Relaxed structures: Al2Au

Biaxial strain was applied to Al2Au in the (110) plane. Positive strain is tensile. The atoms and the rest of the lattice relaxed, so that the only stress is the imposed one.

Al2Au (I4/mcm), relaxed in PBEsol (VASP):
{"group": "I4/mcm", "cell": {"a": 6.212, "c": 5.341}, "sites": [["Al", "8h", 0.15, 0.35, 0], ["Au", "4a", 0, 0, 0.25]]}

Al2Au (I4/mcm), +0.75% biaxial strain in the (110) plane, relaxed in PBEsol (VASP):
{"group": "Fmmm", "cell": {"a": 5.382, "b": 8.705, "c": 8.85}, "sites": [["Al", "8h", 0, 0.1517, 0.5], ["Al", "8i", 0, 0, 0.1493], ["Au", "8f", 0.25, 0.25, 0.25]]}

Al2Au (I4/mcm), +1.5% biaxial strain in the (110) plane, relaxed in PBEsol (VASP):
{"group": "Fmmm", "cell": {"a": 5.422, "b": 8.598, "c": 8.915}, "sites": [["Al", "8h", 0, 0.1538, 0.5], ["Al", "8i", 0, 0, 0.1485], ["Au", "8f", 0.25, 0.25, 0.25]]}

Al2Au (I4/mcm), +2.25% biaxial strain in the (110) plane, relaxed in PBEsol (VASP):
{"group": "Fmmm", "cell": {"a": 5.462, "b": 8.516, "c": 8.981}, "sites": [["Al", "8h", 0, 0.1557, 0], ["Al", "8i", 0, 0, 0.3523], ["Au", "8f", 0.25, 0.25, 0.25]]}

Al2Au (I4/mcm), +2.25% biaxial strain in the (110) plane, other dimensions held, relaxed in PBEsol (VASP):
{"group": "Fmmm", "cell": {"a": 5.462, "b": 8.784, "c": 8.981}, "sites": [["Al", "8h", 0, 0.1527, 0], ["Al", "8i", 0, 0, 0.3505], ["Au", "8f", 0.25, 0.25, 0.25]]}
